Computed properties of In2GaAlSb3As (P1)

In2GaAlSb3As was modelled from In2GaAlAs4 (I-4; itself made from GaAs by substitution) by replacing 75% of the As by Sb in an ordered pattern.

HSE06: hybrid DFT (our DFT code), gave the structure
r2SCAN: meta-GGA DFT (our DFT code), relaxed for itself
r2SCAN+SOC: meta-GGA DFT (our DFT code), at the HSE06 geometry

Computing times, on virtual CPUs of a shared AMD EPYC server
Method | k-points | One run
HSE06 (our DFT code) | 3×3×3 | 2.4 min on 1 CPU
r2SCAN (our DFT code) | 6×6×6 | 5.1 min on 1 CPU
r2SCAN+SOC (our DFT code) | 6×6×6 | 3.7 min on 4 CPUs
One run is the wall time to compute the 8-atom cell from scratch, at fixed geometry with those k-points, plus any analysis of its bands, orbitals and charges, which differs between methods. Semilocal runs correct the energies, forces and stresses of HSE06 (our DFT code) for a coarse k-mesh, and a single run's time leaves them out.

The HSE06 k-mesh is coarse, which can put its gap about 0.05 eV off.

Property | HSE06 | r2SCAN | r2SCAN+SOC
Band gap (eV) | 0.78 | 0.49 | 0.34
Formation energy (eV/atom) | −0.283 | −0.285 | n/a
Volume per atom (Å³) | 30.21 | 30.25 | n/a
Harmonic-mean electron mass (m_e) | n/a | 0.038 | n/a

In HSE06 the gap is direct. The machine-learned potential PET-OMat-S+D3(BJ) disagrees on the formation energy, giving −0.091 eV/atom. Local-orbital rev-vdW-DF2 in the program CP2K disagrees on the band gap, giving 0.00 eV.

At 0 K, HSE06 finds no imaginary vibration at the zone centre. Its HSE06 energy of mixing from In2GaAlAs4 and In2GaAlSb4 in the I-4 structure is +13 meV/atom.

The crystal is triclinic (P1). Its primitive cell in extended XYZ format, in Å:
8
Lattice="-3.1014 3.1201 6.1947 3.1387 -3.1219 6.2145 3.1017 3.1222 -6.1957" pbc="T T T"
Al 0.104 -0.077 6.135
Ga 3.051 -0.067 3.17
As 1.578 -1.429 4.656
Sb 1.549 4.544 -1.544
Sb 1.441 1.556 7.761
Sb 1.707 1.556 1.558
In 3.07 -3.042 6.175
In 0.074 3.198 3.149

Al has 1 As at 2.49 and 3 Sb at 2.66 to 2.68 Å; In has 1 As at 2.67 and 3 Sb at 2.81 to 2.84 Å; Ga has 1 As at 2.50 and 3 Sb at 2.65 to 2.67 Å.